Relaxed structures: Ru3Ni2Al5

In Ru3Ni2Al5, every Ni atom was replaced by Co, Cu or Rh. Each began in the structure of Ru3Ni2Al5, and the atoms and the lattice relaxed within its symmetry.

Ru3Ni2Al5 (P2/m), relaxed in AM05 (VASP):
{"group": "P2/m", "cell": {"a": 6.457, "b": 3.016, "c": 6.482, "beta": 90.44}, "sites": [["Al", "1a", 0, 0, 0], ["Al", "2m", 0.1997, 0, 0.6013], ["Al", "2m", 0.4042, 0, 0.2001], ["Ni", "2n", 0.0989, 0.5, 0.3081], ["Ru", "1h", 0.5, 0.5, 0.5], ["Ru", "2n", 0.2877, 0.5, 0.9064]]}

Ru3Ni2Al5 (P2/m), relaxed in BEEF-vdW (VASP):
{"group": "P2/m", "cell": {"a": 6.538, "b": 3.053, "c": 6.558, "beta": 90.45}, "sites": [["Al", "1a", 0, 0, 0], ["Al", "2m", 0.2002, 0, 0.6017], ["Al", "2m", 0.4049, 0, 0.1999], ["Ni", "2n", 0.0988, 0.5, 0.3087], ["Ru", "1h", 0.5, 0.5, 0.5], ["Ru", "2n", 0.2872, 0.5, 0.9069]]}

Ru3Ni2Al5 (P2/m), relaxed in r2SCAN+rVV10 (our DFT code):
{"group": "P2/m", "cell": {"a": 6.459, "b": 3.016, "c": 6.48, "beta": 90.43}, "sites": [["Al", "1a", 0, 0, 0], ["Al", "2m", 0.1998, 0, 0.6015], ["Al", "2m", 0.4046, 0, 0.2001], ["Ni", "2n", 0.0987, 0.5, 0.3088], ["Ru", "1h", 0.5, 0.5, 0.5], ["Ru", "2n", 0.2871, 0.5, 0.9069]]}

Ru3Ni2Al5 (P2/m), relaxed in HSE06 (our DFT code):
{"group": "P2/m", "cell": {"a": 6.469, "b": 3.015, "c": 6.476, "beta": 90.51}, "sites": [["Al", "1a", 0, 0, 0], ["Al", "2m", 0.203, 0, 0.6031], ["Al", "2m", 0.4076, 0, 0.1991], ["Ni", "2n", 0.0984, 0.5, 0.31], ["Ru", "1h", 0.5, 0.5, 0.5], ["Ru", "2n", 0.2858, 0.5, 0.9079]]}

Ru3Co2Al5 (P2/m), relaxed in r2SCAN+rVV10 (our DFT code):
{"group": "P2/m", "cell": {"a": 6.52, "b": 2.931, "c": 6.526, "beta": 90.01}, "sites": [["Al", "1a", 0, 0, 0], ["Al", "2m", 0.1929, 0, 0.5961], ["Al", "2m", 0.3945, 0, 0.2012], ["Co", "2n", 0.098, 0.5, 0.3039], ["Ru", "1h", 0.5, 0.5, 0.5], ["Ru", "2n", 0.2942, 0.5, 0.9002]]}

Ru3Co2Al5 (P2/m), relaxed in HSE06 (our DFT code):
{"group": "P2/m", "cell": {"a": 6.49, "b": 2.947, "c": 6.505, "beta": 90.24}, "sites": [["Al", "1a", 0, 0, 0], ["Al", "2m", 0.1964, 0, 0.5989], ["Al", "2m", 0.398, 0, 0.2014], ["Co", "2n", 0.0979, 0.5, 0.3069], ["Ru", "1h", 0.5, 0.5, 0.5], ["Ru", "2n", 0.2914, 0.5, 0.904]]}

Ru3Cu2Al5 (P2/m), relaxed in r2SCAN+rVV10 (our DFT code):
{"group": "P2/m", "cell": {"a": 6.473, "b": 3.043, "c": 6.626, "beta": 92.5}, "sites": [["Al", "1a", 0, 0, 0], ["Al", "2m", 0.2028, 0, 0.6005], ["Al", "2m", 0.4141, 0, 0.1941], ["Cu", "2n", 0.1086, 0.5, 0.2968], ["Ru", "1h", 0.5, 0.5, 0.5], ["Ru", "2n", 0.2843, 0.5, 0.9013]]}

Ru3Cu2Al5 (P2/m), relaxed in HSE06 (our DFT code):
{"group": "P2/m", "cell": {"a": 6.504, "b": 3.038, "c": 6.658, "beta": 92.7}, "sites": [["Al", "1a", 0, 0, 0], ["Al", "2m", 0.2071, 0, 0.6023], ["Al", "2m", 0.4174, 0, 0.1925], ["Cu", "2n", 0.1098, 0.5, 0.2962], ["Ru", "1h", 0.5, 0.5, 0.5], ["Ru", "2n", 0.284, 0.5, 0.9013]]}

Ru3Rh2Al5 (P2/m), relaxed in PBEsol (our DFT code):
{"group": "P2/m", "cell": {"a": 6.653, "b": 2.966, "c": 6.657, "beta": 90.06}, "sites": [["Al", "1a", 0, 0, 0], ["Al", "2m", 0.2, 0, 0.5966], ["Al", "2m", 0.3968, 0, 0.204], ["Rh", "2n", 0.303, 0.5, 0.9004], ["Ru", "1h", 0.5, 0.5, 0.5], ["Ru", "2n", 0.0975, 0.5, 0.2976]]}

Ru3Rh2Al5 (P2/m), relaxed in AM05 (VASP):
{"group": "P2/m", "cell": {"a": 6.648, "b": 2.963, "c": 6.652, "beta": 90.06}, "sites": [["Al", "1a", 0, 0, 0], ["Al", "2m", 0.2001, 0, 0.5968], ["Al", "2m", 0.397, 0, 0.2039], ["Rh", "2n", 0.3029, 0.5, 0.9004], ["Ru", "1h", 0.5, 0.5, 0.5], ["Ru", "2n", 0.0977, 0.5, 0.2978]]}

Ru3Rh2Al5 (P2/m), relaxed in BEEF-vdW (VASP):
{"group": "P2/m", "cell": {"a": 6.727, "b": 3.004, "c": 6.729, "beta": 90.05}, "sites": [["Al", "1a", 0, 0, 0], ["Al", "2m", 0.1998, 0, 0.5957], ["Al", "2m", 0.3961, 0, 0.205], ["Rh", "2n", 0.3034, 0.5, 0.9002], ["Ru", "1h", 0.5, 0.5, 0.5], ["Ru", "2n", 0.097, 0.5, 0.2971]]}

Ru3Rh2Al5 (P2/m), relaxed in r2SCAN+rVV10 (our DFT code):
{"group": "P2/m", "cell": {"a": 6.65, "b": 2.968, "c": 6.653, "beta": 90.05}, "sites": [["Al", "1a", 0, 0, 0], ["Al", "2m", 0.1999, 0, 0.5958], ["Al", "2m", 0.3963, 0, 0.2044], ["Rh", "2n", 0.3034, 0.5, 0.9002], ["Ru", "1h", 0.5, 0.5, 0.5], ["Ru", "2n", 0.097, 0.5, 0.2971]]}

Ru3Rh2Al5 (P2/m), relaxed in HSE06 (our DFT code):
{"group": "P2/m", "cell": {"a": 6.632, "b": 2.973, "c": 6.637, "beta": 90.03}, "sites": [["Al", "1a", 0, 0, 0], ["Al", "2m", 0.2066, 0, 0.6056], ["Al", "2m", 0.4066, 0, 0.1997], ["Rh", "2n", 0.1001, 0.5, 0.3044], ["Ru", "1h", 0.5, 0.5, 0.5], ["Ru", "2n", 0.2955, 0.5, 0.9047]]}

Ru3Rh2Al5 (P2/m), held on the lattice of Ru3Ni2Al5, relaxed in r2SCAN (our DFT code):
{"group": "P2/m", "cell": {"a": 6.474, "b": 3.022, "c": 6.494, "beta": 90.44}, "sites": [["Al", "1a", 0, 0, 0], ["Al", "2m", 0.2045, 0, 0.6038], ["Al", "2m", 0.4042, 0, 0.2], ["Rh", "2n", 0.0998, 0.5, 0.3034], ["Ru", "1h", 0.5, 0.5, 0.5], ["Ru", "2n", 0.2967, 0.5, 0.9034]]}

Ru3Rh2Al5 (P2/m), held on the lattice of Ru3Ni2Al5, relaxed in PBEsol (our DFT code):
{"group": "P2/m", "cell": {"a": 6.461, "b": 3.019, "c": 6.484, "beta": 90.44}, "sites": [["Al", "1a", 0, 0, 0], ["Al", "2m", 0.204, 0, 0.6032], ["Al", "2m", 0.4035, 0, 0.2], ["Rh", "2n", 0.0997, 0.5, 0.303], ["Ru", "1h", 0.5, 0.5, 0.5], ["Ru", "2n", 0.2972, 0.5, 0.9028]]}

Ru3Rh2Al5 (P2/m), held on the lattice of Ru3Ni2Al5, relaxed in r2SCAN+rVV10 (our DFT code):
{"group": "P2/m", "cell": {"a": 6.459, "b": 3.016, "c": 6.48, "beta": 90.43}, "sites": [["Al", "1a", 0, 0, 0], ["Al", "2m", 0.2044, 0, 0.6037], ["Al", "2m", 0.4041, 0, 0.2001], ["Rh", "2n", 0.0998, 0.5, 0.3034], ["Ru", "1h", 0.5, 0.5, 0.5], ["Ru", "2n", 0.2968, 0.5, 0.9033]]}

Ru3Rh2Al5 (P2/m), held on the lattice of Ru3Ni2Al5, relaxed in HSE06 (our DFT code):
{"group": "P2/m", "cell": {"a": 6.469, "b": 3.015, "c": 6.476, "beta": 90.51}, "sites": [["Al", "1a", 0, 0, 0], ["Al", "2m", 0.206, 0, 0.605], ["Al", "2m", 0.4061, 0, 0.1998], ["Rh", "2n", 0.1, 0.5, 0.3044], ["Ru", "1h", 0.5, 0.5, 0.5], ["Ru", "2n", 0.2954, 0.5, 0.9048]]}
